Crystal record: BaIr2Co (R3m)

This crystal was derived from BaIr2Ni (R3m) by replacing Ni by Co.

r2SCAN: meta-GGA DFT (our DFT code), gave the structure
HSE06: hybrid DFT (our DFT code), relaxed for itself
PBEsol: plane-wave DFT (our DFT code), relaxed for itself
MACE-MPA-0: machine-learned potential, relaxed for itself

Computing times, on virtual CPUs of a shared AMD EPYC server
Method | k-points | One run
r2SCAN (our DFT code) | 10×10×10 | 1.8 min on 2 CPUs
PBEsol (our DFT code) | 10×10×10 | 1.8 min on 1 CPU
MVS (VASP) | 10×10×10 | not given
r2SCAN+rVV10 (our DFT code) | 10×10×10 | 3.1 min on 6 CPUs
HSE06 (our DFT code) | 8×8×8 | 1.9 min on 8 CPUs
HISS (our DFT code) | 8×8×8 | 2.4 min on 8 CPUs
MACE-MPA-0 | n/a | under 1 s on 1 CPU
PBEsol+DMFT (w2dynamics) | 10×10×10 | not given
One run is the wall time to compute the 4-atom cell from scratch, at fixed geometry with those k-points, plus any analysis of its bands, orbitals and charges, which differs between methods. DMFT's k-points and times are for primitive cells, which can have fewer atoms, and one run covers its bands and all the iterations of its loop.

r2SCAN tends to overstate a metal's moments. HSE06 tends to make a metal's bands too wide and its moments too large, so a GGA is often nearer to measurement. The density of states is a broadened average over interpolated bands, and can be 20% or more from the value at the Fermi level itself. Bulk BaIr2Co was computed with parallel spins. At its relaxed geometry under PBEsol, one antiparallel start ends within 15 meV per magnetic atom, so the true order is left open. That test may not hold for r2SCAN, which finds much larger moments.

The crystal is trigonal (R3m). Its primitive cell in extended XYZ format, in Å:
4
Lattice="-4.3476 0 0 2.1738 -3.7651 0 2.1738 1.255 5.6033" pbc="T T T"
Co 0 -2.51 2.601
Ba 0 0 0.037
Ir 2.174 -1.255 2.822
Ir 0 0 3.144

Property | r2SCAN | HSE06 | PBEsol | MACE-MPA-0
Formation energy (eV/atom) | −0.156 | −0.205 | 0.017 | −0.046
Spin moment per atom (μB) | 0.63 | 0.63 | 0.48 | n/a
Volume per atom (Å³) | 22.93 | 22.95 | 22.12 | 23.05
Bulk modulus (GPa) | n/a | n/a | 105 | 91
Density of states at E_F (states/eV per atom) | 0.54 | 0.35 | 0.91 | n/a
Shear modulus (GPa) | n/a | n/a | 43 | 35

It has no band gap in r2SCAN, and the states at the Fermi level are mainly Ir d and Co d. It has none in HSE06 or HISS either. The hybrid HISS in our DFT code disagrees on the spin moment per atom, giving 0.82 μB. Dynamical mean-field theory (PBEsol+DMFT in w2dynamics; U = 7.3 eV and J = 0.88 eV on Co d) describes the paramagnet at 600 K. Such results depend on U and J. The paramagnet is a metal whose quasiparticles are damped, so its mass enhancement is rough. It has a mass enhancement of 3.3 and unscreened d moments of up to 1.3 μB.

At 0 K, r2SCAN finds no imaginary vibration at the zone centre.